Relaxed structures: Ga4BNP4

In Ga4BNP4, a fraction x of the Ga atoms was replaced by In. Every composition used one cell of 10 atoms with 4 of these sites, and the atoms and the lattice relaxed.

InGa3BNP4 (Cm), relaxed in r2SCAN:
{"group": "Cm", "cell": {"a": 12.012, "b": 3.654, "c": 9.081, "beta": 119.24}, "sites": [["B", "2a", 0.163, 0, 0.7858], ["Ga", "2a", 0.1166, 0.5, 0.4226], ["Ga", "2a", 0.3027, 0.5, 0.1916], ["Ga", "2a", 0.4292, 0, 0.6297], ["In", "2a", 0.4849, 0.5, 0.9587], ["N", "2a", 0.0219, 0, 0.7388], ["P", "2a", 0.1019, 0.5, 0.1586], ["P", "2a", 0.2154, 0, 0.5963], ["P", "2a", 0.2584, 0.5, 0.9091], ["P", "2a", 0.4059, 0, 0.3589]]}

In2Ga2BNP4 (Cm), relaxed in r2SCAN:
{"group": "Cm", "cell": {"a": 12.147, "b": 3.715, "c": 9.273, "beta": 119.21}, "sites": [["B", "2a", 0.3336, 0.5, 0.2071], ["Ga", "2a", 0.0649, 0.5, 0.367], ["Ga", "2a", 0.2013, 0, 0.8096], ["In", "2a", 0.0202, 0, 0.0529], ["In", "2a", 0.3824, 0, 0.5799], ["N", "2a", 0.4741, 0.5, 0.262], ["P", "2a", 0.1069, 0.5, 0.6427], ["P", "2a", 0.2399, 0, 0.0847], ["P", "2a", 0.271, 0.5, 0.3821], ["P", "2a", 0.4059, 0, 0.862]]}

In3GaBNP4 (Cm), relaxed in PBEsol:
{"group": "Cm", "cell": {"a": 11.991, "b": 3.785, "c": 9.334, "beta": 116.96}, "sites": [["B", "2a", 0.1713, 0, 0.7935], ["Ga", "2a", 0.4909, 0.5, 0.9582], ["In", "2a", 0.1128, 0.5, 0.4091], ["In", "2a", 0.299, 0.5, 0.1771], ["In", "2a", 0.4381, 0, 0.6554], ["N", "2a", 0.0392, 0, 0.7755], ["P", "2a", 0.0733, 0.5, 0.1172], ["P", "2a", 0.211, 0, 0.6039], ["P", "2a", 0.272, 0.5, 0.8947], ["P", "2a", 0.3924, 0, 0.3653]]}

In3GaBNP4 (Cm), relaxed in r2SCAN:
{"group": "Cm", "cell": {"a": 12.051, "b": 3.81, "c": 9.372, "beta": 116.95}, "sites": [["B", "2a", 0.1702, 0, 0.7924], ["Ga", "2a", 0.4915, 0.5, 0.959], ["In", "2a", 0.1123, 0.5, 0.4084], ["In", "2a", 0.2992, 0.5, 0.1786], ["In", "2a", 0.4377, 0, 0.6549], ["N", "2a", 0.0389, 0, 0.7753], ["P", "2a", 0.0738, 0.5, 0.1164], ["P", "2a", 0.2102, 0, 0.602], ["P", "2a", 0.2733, 0.5, 0.8974], ["P", "2a", 0.3929, 0, 0.3655]]}

In4BNP4 (Cm), relaxed in r2SCAN:
{"group": "Cm", "cell": {"a": 12.389, "b": 3.882, "c": 9.553, "beta": 117.82}, "sites": [["B", "2a", 0.1652, 0, 0.7859], ["In", "2a", 0.1164, 0.5, 0.42], ["In", "2a", 0.3003, 0.5, 0.1805], ["In", "2a", 0.4366, 0, 0.6438], ["In", "2a", 0.4865, 0.5, 0.9601], ["N", "2a", 0.0357, 0, 0.758], ["P", "2a", 0.0859, 0.5, 0.1383], ["P", "2a", 0.2148, 0, 0.6067], ["P", "2a", 0.2609, 0.5, 0.8958], ["P", "2a", 0.3977, 0, 0.361]]}
